Relaxed structures: SiP

In SiP, a fraction x of the Si atoms was replaced by Ge. Every composition used one cell of 12 atoms with 6 of these sites, and the atoms and the lattice relaxed.

SiP (started in R-3m), relaxed in LDA (CP2K):
{"group": "C2/m", "cell": {"a": 6.044, "b": 3.489, "c": 7.609, "beta": 105.36}, "sites": [["P", "4i", 0.2351, 0, 0.7055], ["Si", "4i", 0.0525, 0, 0.1574]]}

Si5GeP6 (Cm), relaxed in rVV10 (our DFT code):
{"group": "Cm", "cell": {"a": 6.212, "b": 10.76, "c": 7.902, "beta": 105.2}, "sites": [["Ge", "2a", 0.0511, 0, 0.1525], ["P", "2a", 0.24, 0, 0.7119], ["P", "2a", 0.2539, 0.5, 0.29], ["P", "4b", 0.2361, 0.3319, 0.7126], ["P", "4b", 0.2682, 0.1715, 0.29], ["Si", "2a", 0.4455, 0.5, 0.8364], ["Si", "4b", 0.0519, 0.3334, 0.1557], ["Si", "4b", 0.4486, 0.1666, 0.8462]]}

Si5GeP6 (Cm), relaxed in HSE06+D3(BJ) (our DFT code):
{"group": "Cm", "cell": {"a": 6.072, "b": 10.518, "c": 7.574, "beta": 105.5}, "sites": [["Ge", "2a", 0.0523, 0, 0.1563], ["P", "2a", 0.2371, 0, 0.7039], ["P", "2a", 0.2582, 0.5, 0.2977], ["P", "4b", 0.2338, 0.3321, 0.705], ["P", "4b", 0.2698, 0.1707, 0.2977], ["Si", "2a", 0.4447, 0.5, 0.8335], ["Si", "4b", 0.0531, 0.3334, 0.1597], ["Si", "4b", 0.4472, 0.1665, 0.842]]}

SiGe2P3 (P-1), relaxed in rVV10 (our DFT code):
{"group": "P-1", "cell": {"a": 6.325, "b": 6.325, "c": 7.932, "alpha": 74.6, "beta": 82.37, "gamma": 60.0}, "sites": [["Ge", "2i", 0.0001, 0.9456, 0.163], ["Ge", "2i", 0.3333, 0.3842, 0.848], ["P", "2i", 0.0063, 0.2379, 0.2972], ["P", "2i", 0.3369, 0.5579, 0.2974], ["P", "2i", 0.3433, 0.0925, 0.7034], ["Si", "2i", 0.3332, 0.2782, 0.1666]]}

SiGe2P3 (P-1), relaxed in PBEsol+D3(BJ) (GPAW):
{"group": "P-1", "cell": {"a": 6.162, "b": 6.162, "c": 7.459, "alpha": 97.92, "beta": 97.93, "gamma": 119.96}, "sites": [["Ge", "2i", 0.0566, 0.0568, 0.1696], ["Ge", "2i", 0.2801, 0.6136, 0.8418], ["P", "2i", 0.1094, 0.4465, 0.3155], ["P", "2i", 0.2361, 0.232, 0.6851], ["P", "2i", 0.4422, 0.1007, 0.3142], ["Si", "2i", 0.3915, 0.7246, 0.175]]}

SiGe2P3 (P-1), relaxed in SCAN+rVV10 (VASP):
{"group": "P-1", "cell": {"a": 6.206, "b": 6.207, "c": 7.991, "alpha": 97.41, "beta": 97.68, "gamma": 119.97}, "sites": [["Ge", "2i", 0.055, 0.0536, 0.1578], ["Ge", "2i", 0.3844, 0.7169, 0.1485], ["P", "2i", 0.0934, 0.4336, 0.2885], ["P", "2i", 0.2376, 0.2446, 0.7116], ["P", "2i", 0.4408, 0.1026, 0.2889], ["Si", "2i", 0.2781, 0.6125, 0.8391]]}

SiGe2P3 (P-1), relaxed in HSE06+D3(BJ) (our DFT code):
{"group": "P-1", "cell": {"a": 6.161, "b": 6.161, "c": 7.635, "alpha": 82.27, "beta": 74.4, "gamma": 60.0}, "sites": [["Ge", "2i", 0.0549, 0.9999, 0.8357], ["Ge", "2i", 0.3855, 0.3332, 0.8449], ["P", "2i", 0.0954, 0.3415, 0.6989], ["P", "2i", 0.2354, 0.0052, 0.3021], ["P", "2i", 0.4419, 0.6637, 0.6978], ["Si", "2i", 0.2779, 0.3331, 0.1675]]}

SiGe2P3 (P-1), relaxed in LDA (CP2K):
{"group": "P-1", "cell": {"a": 6.157, "b": 6.157, "c": 7.63, "alpha": 97.72, "beta": 97.73, "gamma": 119.99}, "sites": [["Ge", "2i", 0.0546, 0.0547, 0.1636], ["Ge", "2i", 0.2814, 0.6148, 0.8451], ["P", "2i", 0.1058, 0.4419, 0.3033], ["P", "2i", 0.2399, 0.235, 0.697], ["P", "2i", 0.4371, 0.0961, 0.3026], ["Si", "2i", 0.3888, 0.7221, 0.1671]]}

SiGe5P6 (Cm), relaxed in r2SCAN+D3(BJ) (our DFT code):
{"group": "Cm", "cell": {"a": 6.241, "b": 10.81, "c": 7.91, "beta": 105.25}, "sites": [["Ge", "2a", 0.3839, 0, 0.1512], ["Ge", "4b", 0.2804, 0.3333, 0.8416], ["Ge", "4b", 0.3869, 0.3333, 0.1609], ["P", "2a", 0.0613, 0.5, 0.7071], ["P", "2a", 0.1014, 0, 0.2946], ["P", "4b", 0.0729, 0.1627, 0.7071], ["P", "4b", 0.0968, 0.3349, 0.2951], ["Si", "2a", 0.2794, 0, 0.8377]]}

SiGe5P6 (Cm), relaxed in rVV10 (our DFT code):
{"group": "Cm", "cell": {"a": 6.367, "b": 11.023, "c": 7.935, "beta": 105.5}, "sites": [["Ge", "2a", 0.282, 0, 0.8467], ["Ge", "4b", 0.2783, 0.3333, 0.8349], ["Ge", "4b", 0.3875, 0.3333, 0.162], ["P", "2a", 0.0624, 0.5, 0.699], ["P", "2a", 0.1095, 0, 0.2992], ["P", "4b", 0.068, 0.1647, 0.6985], ["P", "4b", 0.0949, 0.3383, 0.2989], ["Si", "2a", 0.3887, 0, 0.1663]]}

SiGe5P6 (Cm), relaxed in HSE06+D3(BJ) (our DFT code):
{"group": "Cm", "cell": {"a": 6.193, "b": 10.728, "c": 7.643, "beta": 105.67}, "sites": [["Ge", "2a", 0.2811, 0, 0.844], ["Ge", "4b", 0.2782, 0.3332, 0.8343], ["Ge", "4b", 0.3879, 0.3333, 0.1634], ["P", "2a", 0.062, 0.5, 0.6955], ["P", "2a", 0.1087, 0, 0.303], ["P", "4b", 0.0665, 0.1651, 0.6946], ["P", "4b", 0.0971, 0.3373, 0.3029], ["Si", "2a", 0.3888, 0, 0.1671]]}
